Trigonal TiPt2Si6 from first principles

This crystal was derived from TiNi2Si6 (P-3m1; itself made from NiSi2 by substitution) by replacing Ni by Pt.

How was it computed?
VASP relaxed the cell in r2SCAN, with PBE PAW potentials (Si, Ti_sv, Pt), a 450 eV cutoff, Gaussian smearing of 0.1 eV. That geometry also served for the hybrid HSE06 (VASP) and RPA@r2SCAN (VASP). A copy was also relaxed with PBEsol (VASP).

Computing times, on virtual CPUs of a shared Intel Xeon server
Method | k-points | One run
r2SCAN (VASP) | 10×10×3 | not given
r2SCAN (GPAW) | 10×10×3 | 8.2 min on 8 CPUs
PBEsol (VASP) | 10×10×3 | not given
LAK (VASP) | 10×10×3 | not given
OFR2 (VASP) | 10×10×3 | not given
HSE06 (VASP) | 10×10×4 | not given
HSE12s (VASP) | 10×10×4 | not given
RPA@r2SCAN (VASP) | n/a | not given
PBEsol+DMFT (w2dynamics) | 10×10×4 | not given
One run is the wall time to compute the 9-atom cell from scratch, at fixed geometry with those k-points, plus any analysis of its bands, orbitals and charges, which differs between methods. HSE06 (VASP) takes its exact exchange from every second k-point along each axis. The RPA's time for a cell covers about twenty starts of its program, on the primitive cell and several k-meshes, which count as one run. DMFT's k-points and times are for primitive cells, which can have fewer atoms, and one run covers its bands and all the iterations of its loop.

The RPA's numerical error is about 5 meV per atom in a crystal with a clear gap and 15 in one without, or at times three times that, so it doesn't resolve smaller differences. HSE06 tends to make a metal's bands too wide and its moments too large, so a GGA is often nearer to measurement. The density of states is a broadened average over interpolated bands, and can be 20% or more from the value at the Fermi level itself.

Where are the atoms?
The crystal is trigonal, P-3m1 (No. 164), with a = 3.839 Å, c = 11.344 Å. Its sites are Si 2d (2/3, 1/3, 0.0645), 2d (1/3, 2/3, 0.3742), 2c (0, 0, 0.2690); Ti 1b (0, 0, 1/2); Pt 2d (1/3, 2/3, 0.1551).

What is known of its stability?
At 0 K, the machine-learned potential PET-OMat-S finds no imaginary vibration in a supercell of 36 atoms.

What does the calculation predict?
Method | Formation energy (eV/atom) | Volume per atom (Å³) | Density of states at E_F (states/eV per atom)
r2SCAN | −0.352 | 16.09 | 0.38
HSE06 | n/a | n/a | 0.30
PBEsol | −0.422 | 15.95 | 0.43
RPA@r2SCAN | −0.262 | n/a | n/a

It has no band gap in r2SCAN. It has none in HSE06 or HSE12s either. Dynamical mean-field theory (PBEsol+DMFT in w2dynamics; U = 3.7 eV and J = 0.57 eV on Ti d) describes the paramagnet at 600 K. Such results depend on U and J. The paramagnet is a Fermi liquid. It has a mass enhancement of 1.1 and no large unscreened d moment.